Relaxed structures: LiGaO2

Films of LiGaO2 with (001) faces were cut to different thicknesses. Each has the bulk's composition, and bare surfaces. The in-plane lattice was held at the bulk's, and all atoms relaxed.

The (001) surface of LiGaO2 (P41212), 4.8 Å film, relaxed in PBEsol (VASP):
12
Lattice="5.3004 0 0 0 5.3004 0 0 0 16.346" pbc="T T F"
Li 1.668 3.711 6.461
O 3.618 3.657 6.52
O 1.678 1.584 6.663
Ga 3.442 1.974 6.941
O 4.341 0.986 8.141
Ga 0.899 0.899 8.173
O 0.986 4.341 8.205
Li 4.319 4.319 8.173
Ga 1.974 3.442 9.405
O 1.584 1.678 9.683
O 3.657 3.618 9.826
Li 3.711 1.668 9.885

The (001) surface of LiGaO2 (P41212), 6.4 Å film, relaxed in PBEsol (VASP):
16
Lattice="5.3004 0 0 0 5.3004 0 0 0 17.9425" pbc="T T F"
O 3.652 3.599 6.459
Li 1.692 3.662 6.524
O 1.7 1.542 6.681
Ga 3.463 1.93 6.921
Li 4.309 4.32 8.029
O 4.366 0.973 8.148
Ga 0.934 0.867 8.191
O 1.03 4.308 8.234
O 1.62 1.658 9.709
Ga 1.716 3.517 9.752
O 3.584 3.623 9.795
Li 3.641 1.67 9.914
Ga 4.488 4.58 11.022
O 0.95 4.193 11.262
Li 0.958 1.012 11.419
O 4.299 0.949 11.484

The (001) surface of LiGaO2 (P41212), 8.0 Å film, relaxed in PBEsol (VASP):
20
Lattice="5.3004 0 0 0 5.3004 0 0 0 19.539" pbc="T T F"
Li 1.734 3.708 6.544
O 3.696 3.652 6.473
O 1.746 1.573 6.667
Ga 3.51 1.97 6.879
O 4.414 1.004 8.1
Li 4.34 4.341 8.092
Ga 0.979 0.895 8.177
O 1.074 4.34 8.249
O 1.637 1.686 9.711
Li 3.668 1.632 9.77
Ga 1.747 3.553 9.77
O 3.614 3.663 9.828
O 0.96 4.227 11.29
O 4.296 0.887 11.439
Li 0.96 0.96 11.447
Ga 4.406 4.321 11.363
Ga 3.33 1.791 12.66
O 3.727 3.554 12.872
Li 1.593 3.567 12.995
O 1.648 1.604 13.066

The (001) surface of LiGaO2 (P41212), 9.6 Å film, relaxed in PBEsol (VASP):
24
Lattice="5.3004 0 0 0 5.3004 0 0 0 21.1356" pbc="T T F"
Li 1.709 3.745 6.536
O 3.669 3.69 6.49
O 1.72 1.606 6.646
Ga 3.479 2.007 6.894
O 4.385 1.045 8.115
Li 4.316 4.379 8.107
Ga 0.948 0.933 8.153
O 1.051 4.38 8.245
O 1.625 1.729 9.676
Li 3.645 1.675 9.821
Ga 1.733 3.594 9.762
O 3.596 3.707 9.84
Li 0.995 0.975 11.314
O 0.946 4.243 11.296
Ga 4.384 4.356 11.374
O 4.275 0.921 11.459
O 3.702 3.571 12.89
O 1.735 1.606 13.02
Ga 3.598 1.718 12.982
Li 1.666 3.572 13.029
Ga 0.829 0.643 14.242
O 4.37 1.044 14.49
Li 4.36 4.206 14.599
O 1.018 4.26 14.645
